Relaxed structures: La3AuGa2

Films of La3AuGa2 with (110) faces were cut to different thicknesses. Each has the bulk's composition, and bare surfaces. The in-plane lattice was held at the bulk's, and all atoms relaxed.

La3AuGa2 (P4/mmm), relaxed in PBEsol (VASP):
{"group": "P4/mmm", "cell": {"a": 3.711, "c": 11.104}, "sites": [["Au", "1d", 0.5, 0.5, 0.5], ["Ga", "2h", 0.5, 0.5, 0.165], ["La", "1a", 0, 0, 0], ["La", "2g", 0, 0, 0.3312]]}

The (110) surface of La3AuGa2 (P4/mmm), 5.3 Å film, relaxed in r2SCAN (VASP):
12
Lattice="11.7361 0 0 0 5.2368 0 0 0 15.6378" pbc="T T F"
La 0 2.618 6.193
La 3.837 2.618 6.414
La 7.899 2.618 6.414
Ga 1.826 0 6.763
Ga 9.91 0 6.763
Au 5.868 0 6.982
Au 5.868 2.618 8.656
Ga 1.826 2.618 8.875
Ga 9.91 2.618 8.875
La 3.837 0 9.224
La 7.899 0 9.224
La 0 0 9.444

The (110) surface of La3AuGa2 (P4/mmm), 5.3 Å film, relaxed in PBEsol (VASP):
12
Lattice="11.1099 0 0 0 5.2474 0 0 0 15.6378" pbc="T T F"
La 0 2.624 6.164
La 3.606 2.624 6.424
La 7.504 2.624 6.424
Ga 1.627 0 6.754
Ga 9.483 0 6.754
Au 5.555 0 6.96
Au 5.555 2.624 8.677
Ga 1.627 2.624 8.884
Ga 9.483 2.624 8.884
La 3.606 0 9.214
La 7.504 0 9.214
La 0 0 9.474

The (110) surface of La3AuGa2 (P4/mmm), 7.9 Å film, relaxed in r2SCAN (VASP):
18
Lattice="11.7361 0 0 0 5.2368 0 0 0 18.2756" pbc="T T F"
La 0 2.618 6.375
Ga 1.842 0 6.509
Ga 9.894 0 6.509
La 3.857 2.618 6.586
La 7.879 2.618 6.586
Au 5.868 0 6.776
La 0 0 9.138
La 3.925 0 9.138
La 7.811 0 9.138
Ga 1.952 2.618 9.138
Au 5.868 2.618 9.138
Ga 9.784 2.618 9.138
Au 5.868 0 11.5
La 3.857 2.618 11.69
La 7.879 2.618 11.69
Ga 1.842 0 11.767
Ga 9.894 0 11.767
La 0 2.618 11.9

The (110) surface of La3AuGa2 (P4/mmm), 7.9 Å film, relaxed in PBEsol (VASP):
18
Lattice="11.1099 0 0 0 5.2474 0 0 0 18.2756" pbc="T T F"
La 0 2.624 6.309
Ga 1.687 0 6.457
Ga 9.423 0 6.457
La 3.621 2.624 6.63
La 7.489 2.624 6.63
Au 5.555 0 6.795
La 0 0 9.138
La 3.636 0 9.138
La 7.474 0 9.138
Ga 1.734 2.624 9.138
Au 5.555 2.624 9.138
Ga 9.376 2.624 9.138
Au 5.555 0 11.481
La 3.621 2.624 11.645
La 7.489 2.624 11.645
Ga 1.687 0 11.818
Ga 9.423 0 11.818
La 0 2.624 11.966

The (110) surface of La3AuGa2 (P4/mmm), 10.6 Å film, relaxed in r2SCAN (VASP):
24
Lattice="11.7361 0 0 0 5.2368 0 0 0 20.9134" pbc="T T F"
La 0 2.618 6.44
La 3.923 2.618 6.459
La 7.814 2.618 6.459
Ga 1.885 0 6.772
Ga 9.851 0 6.772
Au 5.868 0 6.858
Au 5.868 2.618 8.831
Ga 2.02 2.618 8.909
Ga 9.716 2.618 8.909
La 3.939 0 9.309
La 7.797 0 9.309
La 0 0 9.417
La 0 2.618 11.496
La 3.939 2.618 11.604
La 7.797 2.618 11.604
Ga 2.02 0 12.005
Ga 9.716 0 12.005
Au 5.868 0 12.082
Ga 1.885 2.618 14.141
Au 5.868 2.618 14.056
Ga 9.851 2.618 14.141
La 0 0 14.474
La 3.923 0 14.455
La 7.814 0 14.455

The (110) surface of La3AuGa2 (P4/mmm), 10.6 Å film, relaxed in PBEsol (VASP):
24
Lattice="11.1099 0 0 0 5.2474 0 0 0 20.9134" pbc="T T F"
La 0 2.624 6.372
La 3.702 2.624 6.471
La 7.408 2.624 6.471
Ga 1.735 0 6.75
Ga 9.375 0 6.75
Au 5.555 0 6.899
Au 5.555 2.624 8.845
Ga 1.855 2.624 8.888
Ga 9.255 2.624 8.888
La 0 0 9.399
La 3.697 0 9.375
La 7.413 0 9.375
La 0 2.624 11.514
La 3.697 2.624 11.539
La 7.413 2.624 11.539
Ga 1.855 0 12.025
Ga 9.255 0 12.025
Au 5.555 0 12.068
Au 5.555 2.624 14.014
Ga 1.735 2.624 14.163
Ga 9.375 2.624 14.163
La 3.702 0 14.442
La 7.408 0 14.442
La 0 0 14.541
